Relaxed structures from a DFT study of W on Ga's site in Ga2O3 (C2/m)

They can include metastable forms and reference structures, such as a clean host or a free molecule. Learned potentials proposed many of the starting structures, and made any amorphous part.

A periodic cell (Ga31O48W, charge +3), relaxed in r2SCAN:
80
Lattice="7.5168 1.5199 -5.6385 -6.1282 7.5993 -0.0024 4.7396 7.5993 5.6432" pbc="T T T"
O 3.443 6.08 -5.325
Ga 5.232 3.114 -4.658
Ga 5.331 6.103 -4.603
O 7.249 3.194 -4.318
O 1.12 7.463 -4.321
Ga 2.213 5.941 -3.965
W 1.779 9.127 -3.989
O 4.937 4.576 -3.451
O -0.621 9.13 -3.48
O 4.942 7.62 -3.447
O 2.464 9.124 -2.356
O 2.618 3.044 -2.276
O 2.57 6.083 -2.194
O 8.712 7.609 -2.17
O 2.564 12.162 -2.19
Ga 5.416 4.579 -1.673
Ga 5.427 7.609 -1.667
Ga 5.422 10.649 -1.683
Ga -0.707 6.069 -1.645
Ga -0.659 9.116 -1.578
O 0.291 4.544 -1.391
O 6.419 6.091 -1.363
O 0.327 7.579 -1.374
O 6.422 9.132 -1.388
O 0.315 10.662 -1.385
O 6.426 12.162 -1.391
Ga 2.198 1.583 -1.143
Ga 2.206 4.539 -1.072
Ga 8.321 9.129 -1.051
Ga 8.316 6.098 -1.039
Ga 2.177 7.498 -0.924
Ga 2.174 10.747 -0.929
O 4.087 4.544 -0.362
O -2.087 6.137 -0.352
O 4.055 7.614 -0.395
O -2.083 9.058 -0.378
O 4.062 10.63 -0.393
O 10.266 9.122 -0.337
O 4.073 13.685 -0.341
O 2.05 3.021 0.301
O 2.015 9.131 0.279
O 2.03 6.034 0.369
O 8.141 7.647 0.403
O 8.153 10.604 0.36
O 2.031 12.204 0.375
O -4.327 7.608 0.541
Ga 3.908 6.043 1.048
Ga 3.911 9.114 1.006
Ga -2.198 10.632 1.035
Ga 3.837 15.145 1.001
Ga -2.122 7.598 1.076
Ga 3.919 12.17 1.075
O -0.297 10.619 1.34
O -0.283 4.604 1.378
O 5.794 6.064 1.393
O -0.247 7.626 1.359
O 5.792 9.09 1.373
O 5.827 12.143 1.356
Ga 6.774 10.601 1.62
Ga 0.665 12.15 1.642
Ga 0.836 3.193 1.677
Ga 0.719 6.114 1.703
Ga 6.773 7.578 1.677
Ga 0.742 9.141 1.678
O 3.515 4.528 2.206
O 3.51 7.592 2.157
O -2.588 9.104 2.175
O 3.549 10.626 2.176
O 3.559 13.702 2.223
O 1.215 9.118 3.442
O 1.206 12.131 3.392
O 1.143 15.2 3.466
Ga 4.017 7.593 3.908
Ga 4.022 10.627 3.951
Ga -2.109 12.154 3.975
O 5.029 9.106 4.272
O -1.098 13.681 4.274
Ga 0.818 13.607 4.502
Ga 0.812 10.638 4.555
O 2.697 10.65 5.278

A periodic cell (Ga31O48W, charge +1), relaxed in r2SCAN:
80
Lattice="7.5168 1.5199 -5.6385 -6.1282 7.5993 -0.0024 4.7396 7.5993 5.6432" pbc="T T T"
O 3.424 6.095 -5.32
Ga 5.302 3.018 -4.602
Ga 5.3 6.061 -4.619
O 7.231 2.907 -4.22
O 1.13 7.795 -4.222
Ga 8.21 4.477 -3.962
Ga 2.112 6.217 -3.97
W 2.543 9.166 -3.844
O 4.805 7.675 -3.476
O 4.874 1.539 -3.422
O 4.958 4.555 -3.446
O 2.581 3.082 -2.242
O 2.548 6.131 -2.176
O 8.708 7.6 -2.194
O 2.547 12.168 -2.175
O 2.646 9.137 -2.024
Ga 5.421 4.574 -1.67
Ga -0.643 6.099 -1.68
Ga 5.373 7.608 -1.688
Ga -0.677 9.15 -1.692
Ga 5.371 10.627 -1.691
O 0.312 4.569 -1.364
O 6.4 6.111 -1.403
O 0.321 7.639 -1.351
O 6.395 9.12 -1.432
O 0.319 10.662 -1.372
O 6.401 12.126 -1.437
Ga 2.236 1.557 -1.16
Ga 2.214 4.572 -1.059
Ga 8.312 9.12 -1.053
Ga 8.322 6.108 -1.033
Ga 2.187 7.56 -0.901
Ga 2.188 10.729 -0.91
O 4.091 4.56 -0.354
O -1.998 6.068 -0.382
O -2.019 9.125 -0.374
O 10.205 9.127 -0.36
O 4.091 7.605 -0.322
O 4.092 10.677 -0.328
O 4.099 13.706 -0.336
O -4.011 7.584 0.205
O 2.017 3.032 0.33
O 8.156 7.613 0.335
O 8.154 10.651 0.333
O 2.04 6.064 0.391
O 2.036 9.144 0.405
O 2.025 12.198 0.397
Ga -2.073 7.583 0.934
Ga -2.257 10.632 1.027
Ga 3.931 15.26 1.038
Ga 3.932 6.077 1.075
Ga 3.942 9.141 1.081
Ga 3.962 12.211 1.068
O -0.313 4.516 1.4
O 5.827 6.077 1.379
O -0.256 7.568 1.391
O 5.846 9.16 1.366
O -0.349 10.596 1.38
O 5.872 12.261 1.366
Ga 6.817 7.617 1.622
Ga 6.82 10.708 1.63
Ga 0.709 6.013 1.692
Ga 0.704 9.112 1.699
Ga 0.646 12.132 1.657
O 3.552 4.54 2.207
O 3.591 7.608 2.226
O -2.762 9.001 2.166
O 3.609 10.68 2.214
O 3.619 13.74 2.203
O 1.189 9.116 3.447
O 1.187 12.111 3.408
O 1.177 15.191 3.387
Ga 4.057 7.597 4.006
Ga 4.049 10.647 3.994
Ga -2.102 12.148 3.982
O 5.054 9.126 4.287
O -1.082 13.659 4.278
Ga 0.846 13.636 4.495
Ga 0.797 10.619 4.601
O 2.713 10.627 5.297

A periodic cell (Ga31O48W, charge +2, atomic moments summing to 1 μB), relaxed in r2SCAN:
80
Lattice="7.5168 1.5199 -5.6385 -6.1282 7.5993 -0.0024 4.7396 7.5993 5.6432" pbc="T T T"
O 3.427 6.074 -5.319
Ga 5.297 3.034 -4.612
Ga 5.296 6.072 -4.625
O 7.356 2.954 -4.195
O 1.247 7.753 -4.2
Ga 8.241 4.626 -3.953
Ga 2.144 6.083 -3.96
W 2.468 9.162 -3.871
O 4.996 4.553 -3.45
O 4.751 7.675 -3.479
O 4.987 1.543 -3.432
O 2.592 3.077 -2.249
O 2.558 6.121 -2.178
O 8.72 7.613 -2.18
O 2.549 12.18 -2.174
O 2.622 9.138 -2.061
Ga 5.423 4.581 -1.661
Ga -0.647 6.092 -1.667
Ga 5.362 7.615 -1.695
Ga -0.671 9.149 -1.663
Ga 5.359 10.628 -1.7
O 0.312 4.56 -1.366
O 6.398 6.122 -1.407
O 6.389 9.124 -1.446
O 0.321 10.667 -1.372
O 6.401 12.122 -1.443
O 0.323 7.631 -1.35
Ga 2.231 1.557 -1.174
Ga 2.212 4.566 -1.057
Ga 8.316 6.119 -1.025
Ga 8.306 9.123 -1.042
Ga 2.182 7.555 -0.894
Ga 2.178 10.736 -0.901
O 4.085 4.559 -0.356
O -2.017 6.076 -0.38
O -2.036 9.121 -0.373
O 4.076 7.608 -0.333
O 10.244 9.127 -0.325
O 4.075 10.673 -0.339
O 4.106 13.717 -0.327
O -4.041 7.585 0.218
O 2.012 3.037 0.33
O 8.153 7.622 0.345
O 8.156 10.637 0.339
O 2.029 6.064 0.39
O 2.025 9.146 0.392
O 2.022 12.211 0.397
Ga -2.093 7.591 0.944
Ga -2.258 10.636 1.026
Ga 3.913 15.245 1.03
Ga 3.923 6.072 1.07
Ga 3.93 9.136 1.072
Ga 3.946 12.2 1.066
O -0.326 4.59 1.402
O 5.815 6.066 1.382
O -0.278 7.602 1.399
O 5.831 9.133 1.362
O -0.354 10.597 1.38
O 5.858 12.206 1.352
Ga 6.803 7.598 1.624
Ga 6.813 10.66 1.629
Ga 0.715 6.079 1.708
Ga 0.71 9.129 1.708
Ga 0.641 12.129 1.658
O 3.534 4.537 2.206
O 3.571 7.602 2.216
O -2.812 9.012 2.163
O 3.593 10.67 2.209
O 3.658 13.745 2.202
O 1.199 12.103 3.406
O 1.187 15.189 3.386
O 1.208 9.108 3.456
Ga 4.052 7.589 3.985
Ga 4.05 10.638 3.983
Ga -2.102 12.144 3.977
O 5.053 9.115 4.288
O -1.081 13.656 4.284
Ga 0.844 13.627 4.475
Ga 0.798 10.611 4.594
O 2.728 10.617 5.307

A periodic cell (Ga31O48W, charge +3), relaxed in r2SCAN:
80
Lattice="7.5168 1.5199 -5.6385 -6.1282 7.5993 -0.0024 4.7396 7.5993 5.6432" pbc="T T T"
O 3.474 6.148 -5.283
Ga 5.278 3.008 -4.612
Ga 5.33 5.956 -4.644
O 7.187 3.049 -4.285
O 1.061 7.583 -4.271
Ga 8.205 4.549 -3.985
Ga 2.087 6.078 -4
Ga 1.975 9.116 -3.943
O 4.915 1.5 -3.441
O 4.928 4.54 -3.448
O 5.031 7.679 -3.413
O 2.598 3.054 -2.206
O 2.598 6.103 -2.233
O 8.68 7.595 -2.204
O 2.591 9.125 -2.222
O 2.585 12.142 -2.227
Ga 5.422 4.533 -1.683
Ga -0.653 6.074 -1.704
Ga -0.678 9.097 -1.704
Ga 5.483 7.578 -1.51
Ga 5.474 10.658 -1.505
O 0.306 4.551 -1.358
O 6.434 6.048 -1.423
O 6.445 9.119 -1.424
O 0.283 10.617 -1.374
O 6.431 12.191 -1.405
O 0.308 7.594 -1.347
Ga 2.162 1.566 -1.102
Ga 2.22 4.589 -1.085
Ga 2.223 7.606 -1.066
Ga 2.201 10.641 -1.054
Ga 8.337 6.056 -1.044
Ga 8.348 9.109 -1.031
O 4.094 4.577 -0.367
O -2.003 6.175 -0.331
O 4.09 7.609 -0.334
O -2.01 9.016 -0.324
O 10.208 9.111 -0.347
O 4.081 10.632 -0.333
O 4.073 13.668 -0.347
O 2.043 6.077 0.33
O 8.137 7.592 0.345
O 2.036 9.11 0.331
O 8.144 10.653 0.33
O 2.017 12.142 0.337
O 2.083 2.975 0.377
O -4.06 7.597 0.46
Ga -2.195 10.771 1.011
Ga 3.892 15.179 1.03
Ga 3.926 6.109 1.059
W -2.202 7.599 1.085
Ga 3.921 9.127 1.074
Ga 3.899 12.158 1.058
O -0.31 7.591 1.348
O -0.315 4.569 1.359
O 5.827 6.093 1.384
O 5.838 9.123 1.376
O -0.334 10.626 1.379
O 5.826 12.162 1.364
Ga 0.69 12.166 1.642
Ga 0.785 6.021 1.668
Ga 6.841 7.605 1.689
Ga 0.771 9.174 1.655
Ga 6.833 10.649 1.664
O 3.527 4.586 2.211
O 3.526 7.608 2.21
O -2.49 9.025 2.231
O 3.532 10.639 2.207
O 3.522 13.675 2.21
O 1.158 9.097 3.42
O 1.186 12.146 3.417
O 1.156 15.204 3.488
Ga 4.013 7.606 3.977
Ga 4.04 10.637 3.962
Ga -2.125 12.179 3.984
O 5.026 9.116 4.281
O -1.112 13.689 4.283
Ga 0.773 13.636 4.526
Ga 0.824 10.625 4.563
O 2.696 10.628 5.26

A periodic cell (Ga31O48W, charge +1, atomic moments summing to 1.9 μB), relaxed in r2SCAN:
80
Lattice="7.5168 1.5199 -5.6385 -6.1282 7.5993 -0.0024 4.7396 7.5993 5.6432" pbc="T T T"
O 3.427 6.086 -5.287
Ga 5.299 3.022 -4.601
Ga 5.315 6.012 -4.603
O 7.209 3.043 -4.277
O 1.077 7.589 -4.271
Ga 8.217 4.555 -3.978
Ga 2.083 6.073 -3.988
Ga 2.038 9.115 -3.974
O 4.936 1.507 -3.443
O 4.942 4.535 -3.432
O 4.97 7.555 -3.396
O 2.581 3.05 -2.213
O 2.567 6.087 -2.216
O 8.692 7.598 -2.193
O 2.573 9.113 -2.219
O 2.57 12.153 -2.21
Ga 5.43 4.543 -1.663
Ga -0.689 6.058 -1.69
Ga -0.696 9.116 -1.687
Ga 5.447 7.582 -1.598
Ga 5.441 10.659 -1.608
O 0.303 4.546 -1.378
O 6.431 6.059 -1.37
O 0.281 7.59 -1.361
O 6.428 9.12 -1.404
O 0.301 10.626 -1.384
O 6.429 12.181 -1.368
Ga 2.182 1.55 -1.076
Ga 2.214 4.569 -1.058
Ga 2.204 7.599 -1.057
Ga 2.21 10.636 -1.054
Ga 8.336 6.07 -1.039
Ga 8.333 9.117 -1.033
O 4.098 4.572 -0.354
O -2.031 6.017 -0.366
O -2.029 9.157 -0.353
O 4.086 13.674 -0.35
O 4.09 7.603 -0.343
O 10.215 9.114 -0.349
O 4.091 10.635 -0.342
O 2.038 3.031 0.35
O 2.044 6.078 0.335
O -4.116 7.594 0.348
O 2.042 9.119 0.335
O 8.153 10.638 0.349
O 2.03 12.151 0.345
O 8.155 7.597 0.352
Ga 3.931 6.096 1.043
W -2.175 7.587 1.033
Ga -2.205 10.701 1.042
Ga 3.91 12.151 1.047
Ga 3.912 15.189 1.034
Ga 3.929 9.123 1.05
O -0.295 4.563 1.38
O 5.833 6.093 1.391
O -0.226 7.607 1.37
O 5.837 9.117 1.377
O -0.298 10.645 1.377
O 5.819 12.157 1.378
Ga 0.765 6.041 1.671
Ga 6.845 7.605 1.68
Ga 0.765 9.171 1.673
Ga 6.826 10.644 1.662
Ga 0.703 12.171 1.654
O 3.542 4.588 2.207
O 3.54 7.606 2.2
O -2.56 9.177 2.247
O 3.543 10.633 2.206
O 3.541 13.673 2.198
O 1.18 9.115 3.445
O 1.182 12.147 3.427
O 1.187 15.201 3.459
Ga 4.018 7.601 3.971
Ga 4.032 10.634 3.975
Ga -2.106 12.167 3.977
O 5.029 9.114 4.26
O -1.105 13.685 4.263
Ga 0.815 10.635 4.595
Ga 0.792 13.649 4.562
O 2.701 10.621 5.286

A periodic cell (Ga31O48W, atomic moments summing to 2.8 μB), relaxed in r2SCAN:
80
Lattice="7.5168 1.5199 -5.6385 -6.1282 7.5993 -0.0024 4.7396 7.5993 5.6432" pbc="T T T"
O 3.413 6.064 -5.288
Ga 5.308 3.019 -4.593
Ga 5.319 6.022 -4.589
O 7.213 3.043 -4.261
O 1.077 7.586 -4.26
Ga 8.23 4.552 -3.973
Ga 2.089 6.076 -3.98
Ga 2.063 9.113 -3.983
O 4.946 1.504 -3.436
O 4.941 4.521 -3.428
O 4.93 7.477 -3.402
O 2.557 3.054 -2.216
O 2.549 6.082 -2.203
O 8.725 7.582 -2.174
O 2.561 9.109 -2.214
O 2.573 12.155 -2.201
Ga 5.437 4.549 -1.663
Ga -0.706 6.065 -1.672
Ga 5.438 7.578 -1.653
Ga -0.702 9.122 -1.668
Ga 5.438 10.649 -1.657
O 0.295 4.554 -1.381
O 6.438 6.062 -1.352
O 0.276 7.593 -1.368
O 6.426 9.114 -1.392
O 0.309 10.631 -1.383
O 6.429 12.169 -1.362
Ga 2.176 1.541 -1.071
Ga 2.216 10.634 -1.056
Ga 2.204 4.567 -1.048
Ga 8.339 6.068 -1.033
Ga 2.195 7.599 -1.044
Ga 8.334 9.116 -1.044
O 4.103 4.578 -0.356
O -2.058 5.979 -0.384
O 4.099 7.605 -0.353
O -2.057 9.215 -0.389
O 4.106 10.638 -0.351
O 10.222 9.113 -0.345
O 4.094 13.669 -0.348
O 2.027 3.052 0.342
O 2.053 6.073 0.342
O -4.185 7.597 0.294
O 2.055 9.134 0.339
O 8.163 7.599 0.358
O 8.157 10.628 0.357
O 2.039 12.153 0.352
Ga 3.935 6.103 1.037
W -2.202 7.596 1.015
Ga 3.934 9.126 1.04
Ga -2.199 10.694 1.036
Ga 3.919 12.153 1.046
Ga 3.919 15.186 1.043
O -0.278 4.557 1.388
O 5.839 6.092 1.385
O -0.166 7.6 1.434
O 5.838 9.12 1.372
O -0.28 10.639 1.374
O 5.822 12.16 1.38
Ga 0.758 6.057 1.687
Ga 6.843 7.607 1.674
Ga 0.758 9.142 1.684
Ga 6.823 10.646 1.659
Ga 0.703 12.165 1.655
O 3.553 4.597 2.197
O 3.552 7.613 2.2
O -2.585 9.238 2.231
O 3.549 10.638 2.203
O 3.545 13.671 2.203
O 1.17 12.148 3.428
O 1.191 15.2 3.441
O 1.205 9.132 3.462
Ga 4.026 7.601 3.974
Ga 4.022 10.646 3.978
Ga -2.105 12.153 3.967
O 5.017 9.127 4.243
O -1.113 13.674 4.246
Ga 0.812 10.64 4.606
Ga 0.786 13.659 4.573
O 2.702 10.623 5.298

A periodic cell (Ga31O48W, charge +2, atomic moments summing to 1 μB), relaxed in r2SCAN:
80
Lattice="7.5168 1.5199 -5.6385 -6.1282 7.5993 -0.0024 4.7396 7.5993 5.6432" pbc="T T T"
O 3.438 6.111 -5.29
Ga 5.287 3.017 -4.606
Ga 5.325 5.989 -4.626
O 7.2 3.043 -4.281
O 1.068 7.589 -4.27
Ga 8.212 4.551 -3.979
Ga 2.081 6.076 -3.994
Ga 2.002 9.115 -3.946
O 4.922 1.507 -3.441
O 4.937 4.539 -3.443
O 5.022 7.591 -3.418
O 2.59 3.064 -2.215
O 2.579 6.102 -2.223
O 8.677 7.603 -2.199
O 2.589 9.122 -2.214
O 2.584 12.147 -2.217
Ga 5.425 4.544 -1.673
Ga -0.682 6.068 -1.694
Ga -0.697 9.116 -1.692
Ga 5.452 7.583 -1.571
Ga 5.44 10.661 -1.569
O 0.301 4.554 -1.371
O 6.431 6.058 -1.394
O 0.284 7.597 -1.354
O 6.426 9.124 -1.421
O 0.293 10.626 -1.383
O 6.422 12.185 -1.387
Ga 2.182 1.577 -1.09
Ga 2.212 4.585 -1.068
Ga 2.207 7.605 -1.059
Ga 8.334 6.067 -1.042
Ga 8.33 9.114 -1.029
Ga 2.203 10.642 -1.049
O 4.094 4.583 -0.359
O -2.017 6.065 -0.331
O 4.088 7.609 -0.338
O -2.021 9.139 -0.327
O 10.208 9.115 -0.349
O 4.082 10.634 -0.333
O 4.079 13.678 -0.349
O 2.038 6.089 0.336
O 2.034 9.113 0.335
O 8.146 10.646 0.338
O 2.027 12.152 0.341
O 2.051 3.015 0.358
O -4.058 7.599 0.441
O 8.145 7.599 0.353
Ga -2.198 10.737 1.026
Ga 3.901 15.188 1.033
Ga 3.932 6.108 1.051
W -2.186 7.601 1.065
Ga 3.927 9.126 1.064
Ga 3.903 12.157 1.055
O -0.294 7.6 1.336
O -0.295 4.561 1.369
O 5.834 6.099 1.395
O 5.84 9.12 1.383
O -0.305 10.648 1.377
O 5.818 12.163 1.373
Ga 0.774 6.026 1.671
Ga 6.847 7.609 1.696
Ga 0.764 9.182 1.662
Ga 6.825 10.651 1.659
Ga 0.702 12.176 1.65
O 3.539 4.594 2.209
O 3.537 7.61 2.209
O -2.5 9.129 2.223
O 3.54 10.636 2.211
O 3.526 13.679 2.205
O 1.155 9.101 3.427
O 1.19 12.144 3.423
O 1.177 15.205 3.493
Ga 4.018 7.607 3.978
Ga 4.039 10.636 3.973
Ga -2.112 12.179 3.982
O 5.035 9.116 4.278
O -1.102 13.693 4.282
Ga 0.788 13.631 4.545
Ga 0.813 10.628 4.578
O 2.695 10.622 5.273

A periodic cell (Ga63O96W, charge +3), relaxed in r2SCAN:
160
Lattice="0 -12.1589 0 10.8679 0 5.6456 -2.7772 -6.0795 11.2817" pbc="T T T"
O -0.294 -10.619 1.358
O -0.27 -7.603 1.364
O -0.27 -4.55 1.364
O -0.296 -1.533 1.358
Ga 0.594 -12.156 1.733
Ga 0.718 -9.115 1.671
Ga 0.712 -6.076 1.666
Ga 0.716 -3.037 1.671
O 3.643 -10.737 2.245
O 3.552 -7.593 2.218
O 3.553 -4.56 2.216
O 3.642 -1.421 2.243
O 1.224 -12.158 3.443
O 1.229 -9.139 3.432
O 1.202 -6.08 3.437
O 1.228 -3.019 3.432
Ga 4.036 -7.584 3.997
Ga 4.036 -4.573 3.994
Ga 4.084 -10.627 4.143
Ga 4.082 -1.53 4.139
O 5.064 -12.159 4.227
O 5.048 -9.104 4.238
O 5.047 -3.052 4.238
O 5.046 -6.078 4.264
Ga 0.808 -13.68 4.607
Ga 6.973 -12.158 4.633
Ga 0.809 -10.638 4.607
Ga 6.962 -9.104 4.613
Ga 0.83 -7.604 4.589
Ga 6.962 -6.08 4.599
Ga 0.83 -4.556 4.589
Ga 6.96 -3.054 4.614
O 2.694 -13.67 5.318
O 8.838 -12.159 5.3
O 2.695 -10.645 5.319
O 8.833 -9.122 5.293
O 2.709 -7.603 5.3
O 8.847 -6.081 5.292
O 2.71 -4.554 5.299
O 8.833 -3.038 5.294
O 0.648 -12.158 5.994
O 6.762 -10.636 5.995
O 0.657 -9.121 5.989
O 6.781 -7.597 5.994
O 0.662 -6.079 5.998
O 6.781 -4.562 5.994
O 0.658 -3.037 5.99
O 6.762 -1.52 5.995
Ga 2.514 -12.159 6.729
Ga 8.651 -10.629 6.698
Ga 2.526 -9.111 6.705
Ga 8.675 -7.597 6.695
Ga 2.542 -6.079 6.676
Ga 8.675 -4.565 6.695
Ga 2.528 -3.047 6.703
Ga 8.65 -1.53 6.7
O -1.685 -13.682 7.024
O 4.44 -12.155 6.995
O -1.687 -10.632 7.023
O 4.439 -9.117 7.017
O 4.44 -6.076 7.038
O 4.439 -3.036 7.018
O -1.66 -7.593 7.058
O -1.659 -4.562 7.059
Ga -0.674 -15.188 7.292
Ga 5.439 -13.673 7.322
Ga -0.698 -12.156 7.288
Ga 5.44 -10.635 7.323
Ga -0.676 -9.127 7.289
Ga 5.45 -7.597 7.3
Ga -0.653 -6.078 7.315
Ga 5.45 -4.555 7.3
O 8.319 -12.159 7.848
O 2.166 -13.688 7.859
O 2.165 -10.63 7.859
O 8.305 -9.114 7.852
O 2.153 -7.587 7.858
O 8.324 -6.081 7.852
O 2.153 -4.57 7.857
O 8.305 -3.047 7.852
O -0.174 -15.189 9.077
O 5.919 -13.674 9.089
O -0.191 -12.158 9.057
O 5.919 -10.643 9.089
O -0.176 -9.132 9.074
O 5.912 -7.605 9.078
O -0.227 -6.081 9.136
O 5.913 -4.553 9.078
Ga 2.675 -13.675 9.612
Ga 8.762 -12.162 9.633
Ga 2.674 -10.643 9.613
Ga 8.785 -9.124 9.625
Ga 2.72 -7.593 9.586
Ga 8.811 -6.083 9.623
Ga 2.719 -4.565 9.584
Ga 8.785 -3.044 9.625
O 3.648 -15.198 9.947
O 9.783 -13.675 9.897
O 3.657 -12.159 9.915
O 9.783 -10.649 9.897
O 3.648 -9.12 9.945
O 9.796 -7.611 9.914
O 9.797 -4.555 9.914
O 3.672 -6.079 9.965
Ga -0.619 -16.672 10.171
Ga 5.581 -15.194 10.237
Ga -0.565 -13.654 10.204
Ga -0.567 -10.662 10.205
Ga 5.579 -9.124 10.237
Ga -0.618 -7.651 10.168
Ga 5.604 -6.079 10.222
Ga 5.564 -12.159 10.251
O 7.456 -15.203 10.942
O 1.323 -13.673 10.918
O 7.439 -12.16 10.947
O 1.323 -10.641 10.919
O 7.455 -9.116 10.942
O 7.471 -6.08 10.934
O 1.362 -16.829 10.956
O 1.362 -7.495 10.957
O 5.382 -13.691 11.646
O -0.725 -12.158 11.629
O 5.381 -10.629 11.645
O 5.404 -7.589 11.633
O 5.405 -4.568 11.633
O -0.67 -15.273 11.657
O -0.674 -9.045 11.656
O -0.699 -6.078 11.762
Ga 1.176 -15.074 12.288
Ga 7.273 -13.68 12.344
Ga 1.139 -12.156 12.335
Ga 7.271 -10.638 12.344
Ga 1.176 -9.234 12.286
Ga 7.309 -7.597 12.329
Ga 7.31 -4.562 12.329
W 1.149 -6.078 12.373
O 3.033 -15.22 12.674
O 3.039 -12.157 12.657
O 3.035 -9.094 12.673
O 3.044 -6.078 12.654
Ga 4.052 -13.669 12.949
Ga 4.052 -10.644 12.949
Ga 4.146 -16.668 12.961
Ga 4.146 -7.647 12.964
O 6.906 -15.212 13.492
O 6.919 -12.16 13.503
O 6.903 -9.106 13.492
O 6.911 -6.08 13.486
O 4.519 -16.726 14.73
O 4.527 -13.684 14.715
O 4.527 -10.634 14.716
O 4.52 -7.59 14.733
Ga 7.377 -15.196 15.263
Ga 7.408 -12.164 15.272
Ga 7.375 -9.13 15.262
Ga 7.372 -6.084 15.258
O 8.376 -16.723 15.572
O 8.407 -13.694 15.559
O 8.405 -10.631 15.559
O 8.375 -7.603 15.571

A periodic cell (Ga63O96W, charge +1, atomic moments summing to 1.9 μB), relaxed in r2SCAN:
160
Lattice="0 -12.1589 0 10.8679 0 5.6456 -2.7772 -6.0795 11.2817" pbc="T T T"
O -0.302 -10.627 1.366
O -0.294 -7.595 1.375
O -0.297 -4.557 1.375
O -0.302 -1.522 1.366
Ga 0.651 -12.153 1.679
Ga 0.7 -9.111 1.665
Ga 0.701 -6.075 1.665
Ga 0.696 -3.04 1.664
O 3.572 -10.585 2.248
O 3.557 -7.582 2.217
O 3.559 -4.567 2.213
O 3.581 -1.549 2.238
O 1.197 -12.159 3.429
O 1.185 -9.122 3.435
O 1.182 -6.076 3.437
O 1.188 -3.031 3.433
Ga 4.047 -10.617 4.036
Ga 4.041 -7.588 3.989
Ga 4.039 -4.564 3.987
Ga 4.046 -1.528 4.045
O 5.039 -12.154 4.235
O 5.044 -9.103 4.279
O 5.043 -6.075 4.272
O 5.04 -3.044 4.269
Ga 0.812 -13.676 4.597
Ga 6.946 -12.155 4.616
Ga 0.816 -10.638 4.595
Ga 6.949 -9.105 4.612
Ga 0.821 -7.598 4.593
Ga 6.952 -6.076 4.601
Ga 0.821 -4.556 4.593
Ga 6.948 -3.045 4.608
O 2.696 -13.674 5.305
O 8.827 -12.158 5.297
O 2.699 -10.639 5.305
O 8.828 -9.116 5.298
O 2.706 -7.598 5.292
O 8.834 -6.077 5.295
O 2.706 -4.554 5.292
O 8.827 -3.038 5.295
O 0.644 -12.157 5.992
O 6.766 -10.637 6
O 0.649 -9.119 5.99
O 6.777 -7.593 6
O 0.653 -6.077 5.995
O 6.775 -4.558 5.998
O 0.648 -3.036 5.991
O 6.765 -1.517 5.998
Ga 2.522 -12.157 6.705
Ga 8.652 -10.633 6.696
Ga 2.529 -9.116 6.692
Ga 8.663 -7.594 6.697
Ga 2.535 -6.077 6.68
Ga 8.662 -4.56 6.695
Ga 2.528 -3.038 6.694
Ga 8.651 -1.521 6.695
O -1.689 -13.676 7.015
O 4.438 -12.155 7.008
O -1.689 -10.636 7.013
O 4.438 -9.115 7.023
O -1.674 -7.591 7.03
O 4.438 -6.075 7.028
O -1.675 -4.56 7.03
O 4.437 -3.035 7.021
Ga -0.688 -15.19 7.294
Ga 5.435 -13.673 7.313
Ga -0.693 -12.155 7.3
Ga 5.435 -10.634 7.313
Ga -0.688 -9.121 7.292
Ga 5.441 -7.595 7.303
Ga -0.669 -6.074 7.309
Ga 5.44 -4.554 7.303
O 2.164 -7.595 7.845
O 2.163 -4.562 7.846
O 2.167 -13.68 7.856
O 8.305 -12.157 7.85
O 2.167 -10.635 7.855
O 8.299 -9.116 7.852
O 8.304 -6.077 7.854
O 8.298 -3.039 7.851
O -0.206 -15.189 9.071
O 5.92 -13.677 9.081
O -0.212 -12.16 9.073
O 5.922 -10.643 9.081
O -0.212 -9.131 9.068
O 5.91 -7.599 9.079
O -0.211 -6.077 9.1
O 5.909 -4.559 9.079
Ga 2.654 -13.681 9.624
Ga 8.772 -12.161 9.627
Ga 2.657 -10.648 9.621
Ga 8.785 -9.123 9.622
Ga 2.673 -7.615 9.598
Ga 8.79 -6.082 9.623
Ga 2.673 -4.556 9.598
Ga 8.782 -3.041 9.622
O 3.65 -15.199 9.918
O 9.778 -13.677 9.904
O 3.651 -12.164 9.911
O 9.781 -10.646 9.904
O 3.654 -9.129 9.917
O 9.782 -7.604 9.913
O 3.637 -6.084 9.94
O 9.782 -4.558 9.913
Ga -0.606 -16.688 10.203
Ga 5.567 -15.195 10.236
Ga -0.578 -13.671 10.231
Ga 5.56 -12.16 10.241
Ga -0.579 -10.649 10.229
Ga 5.57 -9.124 10.233
Ga -0.605 -7.631 10.202
Ga 5.569 -6.08 10.231
O 1.326 -16.692 10.934
O 7.45 -15.199 10.933
O 1.314 -13.673 10.932
O 7.442 -12.159 10.936
O 1.314 -10.65 10.927
O 7.452 -9.119 10.932
O 1.32 -7.652 10.917
O 7.453 -6.079 10.931
O -0.736 -15.211 11.634
O 5.386 -13.681 11.638
O -0.743 -12.158 11.633
O 5.386 -10.636 11.638
O -0.738 -9.11 11.638
O 5.401 -7.599 11.629
O -0.754 -6.086 11.642
O 5.399 -4.56 11.631
Ga 1.15 -15.141 12.332
Ga 7.271 -13.678 12.333
Ga 1.143 -12.158 12.329
Ga 7.271 -10.639 12.333
Ga 1.15 -9.179 12.314
Ga 7.292 -7.598 12.325
W 1.178 -6.091 12.317
Ga 7.291 -4.561 12.326
O 3.06 -15.195 12.67
O 3.052 -12.153 12.66
O 3.055 -9.109 12.669
O 3.115 -6.068 12.666
Ga 4.058 -10.639 12.948
Ga 4.119 -16.669 12.967
Ga 4.059 -13.664 12.951
Ga 4.116 -7.633 12.958
O 6.905 -15.204 13.487
O 6.91 -12.159 13.493
O 6.905 -9.113 13.486
O 6.904 -6.08 13.482
O 4.536 -16.715 14.739
O 4.534 -13.675 14.723
O 4.531 -10.634 14.721
O 4.528 -7.593 14.732
Ga 7.373 -15.197 15.262
Ga 7.387 -12.162 15.266
Ga 7.373 -9.127 15.26
Ga 7.367 -6.083 15.256
O 8.37 -16.722 15.549
O 8.37 -7.601 15.548
O 8.385 -13.685 15.55
O 8.384 -10.638 15.551
